Relaxed structures: HfCuSi

In HfCuSi, every Hf atom was replaced by Ti, Zr or Ta. Each began in the structure of HfCuSi, and the atoms and the lattice relaxed within its symmetry.

HfCuSi (P63/mmc), relaxed in PBEsol (our DFT code):
{"group": "P6_3/mmc", "cell": {"a": 3.976, "c": 6.581}, "sites": [["Cu", "2c", "1/3", "2/3", 0.25], ["Hf", "2a", 0, 0, 0], ["Si", "2d", "1/3", "2/3", 0.75]]}

HfCuSi (P63/mmc), relaxed in OFR2 (VASP):
{"group": "P6_3/mmc", "cell": {"a": 3.971, "c": 6.599}, "sites": [["Cu", "2c", "1/3", "2/3", 0.25], ["Hf", "2a", 0, 0, 0], ["Si", "2d", "1/3", "2/3", 0.75]]}

HfCuSi (P63/mmc), relaxed in HSE12s (our DFT code):
{"group": "P6_3/mmc", "cell": {"a": 4.025, "c": 6.583}, "sites": [["Cu", "2c", "1/3", "2/3", 0.25], ["Hf", "2a", 0, 0, 0], ["Si", "2d", "1/3", "2/3", 0.75]]}

TiCuSi (P63/mmc), unstable to distortion according to a learned potential, relaxed in PBEsol (our DFT code):
{"group": "P6_3/mmc", "cell": {"a": 3.991, "c": 5.804}, "sites": [["Cu", "2c", "1/3", "2/3", 0.25], ["Si", "2d", "1/3", "2/3", 0.75], ["Ti", "2a", 0, 0, 0]]}

TiCuSi (P63/mmc), unstable to distortion according to a learned potential, relaxed in OFR2 (VASP):
{"group": "P6_3/mmc", "cell": {"a": 3.995, "c": 5.826}, "sites": [["Cu", "2c", "1/3", "2/3", 0.25], ["Si", "2d", "1/3", "2/3", 0.75], ["Ti", "2a", 0, 0, 0]]}

TiCuSi (P63/mmc), unstable to distortion according to a learned potential, relaxed in HSE06 (our DFT code):
{"group": "P6_3/mmc", "cell": {"a": 4.036, "c": 5.766}, "sites": [["Cu", "2c", "1/3", "2/3", 0.25], ["Si", "2d", "1/3", "2/3", 0.75], ["Ti", "2a", 0, 0, 0]]}

TiCuSi (P63/mmc), unstable to distortion according to a learned potential, relaxed in HSE12s (our DFT code):
{"group": "P6_3/mmc", "cell": {"a": 4.039, "c": 5.753}, "sites": [["Cu", "2c", "1/3", "2/3", 0.25], ["Si", "2d", "1/3", "2/3", 0.75], ["Ti", "2a", 0, 0, 0]]}

ZrCuSi (P63/mmc), relaxed in PBEsol (our DFT code):
{"group": "P6_3/mmc", "cell": {"a": 3.979, "c": 6.748}, "sites": [["Cu", "2c", "1/3", "2/3", 0.25], ["Si", "2d", "1/3", "2/3", 0.75], ["Zr", "2a", 0, 0, 0]]}

ZrCuSi (P63/mmc), relaxed in OFR2 (VASP):
{"group": "P6_3/mmc", "cell": {"a": 3.971, "c": 6.834}, "sites": [["Cu", "2c", "1/3", "2/3", 0.25], ["Si", "2d", "1/3", "2/3", 0.75], ["Zr", "2a", 0, 0, 0]]}

ZrCuSi (P63/mmc), relaxed in HSE06 (our DFT code):
{"group": "P6_3/mmc", "cell": {"a": 4.03, "c": 6.696}, "sites": [["Cu", "2c", "1/3", "2/3", 0.25], ["Si", "2d", "1/3", "2/3", 0.75], ["Zr", "2a", 0, 0, 0]]}

ZrCuSi (P63/mmc), relaxed in HSE12s (our DFT code):
{"group": "P6_3/mmc", "cell": {"a": 4.034, "c": 6.69}, "sites": [["Cu", "2c", "1/3", "2/3", 0.25], ["Si", "2d", "1/3", "2/3", 0.75], ["Zr", "2a", 0, 0, 0]]}

TaCuSi (P63/mmc), unstable to distortion according to a learned potential, relaxed in PBEsol (our DFT code):
{"group": "P6_3/mmc", "cell": {"a": 3.824, "c": 6.611}, "sites": [["Cu", "2c", "1/3", "2/3", 0.25], ["Si", "2d", "1/3", "2/3", 0.75], ["Ta", "2a", 0, 0, 0]]}

TaCuSi (P63/mmc), unstable to distortion according to a learned potential, relaxed in OFR2 (VASP):
{"group": "P6_3/mmc", "cell": {"a": 3.821, "c": 6.632}, "sites": [["Cu", "2c", "1/3", "2/3", 0.25], ["Si", "2d", "1/3", "2/3", 0.75], ["Ta", "2a", 0, 0, 0]]}

TaCuSi (P63/mmc), unstable to distortion according to a learned potential, relaxed in HSE06 (our DFT code):
{"group": "P6_3/mmc", "cell": {"a": 3.833, "c": 6.66}, "sites": [["Cu", "2c", "1/3", "2/3", 0.25], ["Si", "2d", "1/3", "2/3", 0.75], ["Ta", "2a", 0, 0, 0]]}

TaCuSi (P63/mmc), unstable to distortion according to a learned potential, relaxed in HSE12s (our DFT code):
{"group": "P6_3/mmc", "cell": {"a": 3.833, "c": 6.641}, "sites": [["Cu", "2c", "1/3", "2/3", 0.25], ["Si", "2d", "1/3", "2/3", 0.75], ["Ta", "2a", 0, 0, 0]]}

TaCuSi (P63/mmc), held on the lattice of HfCuSi, relaxed in r2SCAN (our DFT code):
{"group": "P6_3/mmc", "cell": {"a": 3.978, "c": 6.677}, "sites": [["Cu", "2c", "1/3", "2/3", 0.25], ["Si", "2d", "1/3", "2/3", 0.75], ["Ta", "2a", 0, 0, 0]]}

TaCuSi (P63/mmc), held on the lattice of HfCuSi, relaxed in PBEsol (our DFT code):
{"group": "P6_3/mmc", "cell": {"a": 3.976, "c": 6.581}, "sites": [["Cu", "2c", "1/3", "2/3", 0.25], ["Si", "2d", "1/3", "2/3", 0.75], ["Ta", "2a", 0, 0, 0]]}

TaCuSi (P63/mmc), held on the lattice of HfCuSi, relaxed in OFR2 (VASP):
{"group": "P6_3/mmc", "cell": {"a": 3.971, "c": 6.598}, "sites": [["Cu", "2c", "1/3", "2/3", 0.25], ["Si", "2d", "1/3", "2/3", 0.75], ["Ta", "2a", 0, 0, 0]]}

TaCuSi (P63/mmc), held on the lattice of HfCuSi, relaxed in HSE06 (our DFT code):
{"group": "P6_3/mmc", "cell": {"a": 4.021, "c": 6.583}, "sites": [["Cu", "2c", "1/3", "2/3", 0.25], ["Si", "2d", "1/3", "2/3", 0.75], ["Ta", "2a", 0, 0, 0]]}

TaCuSi (P63/mmc), held on the lattice of HfCuSi, relaxed in HSE12s (our DFT code):
{"group": "P6_3/mmc", "cell": {"a": 4.025, "c": 6.584}, "sites": [["Cu", "2c", "1/3", "2/3", 0.25], ["Si", "2d", "1/3", "2/3", 0.75], ["Ta", "2a", 0, 0, 0]]}
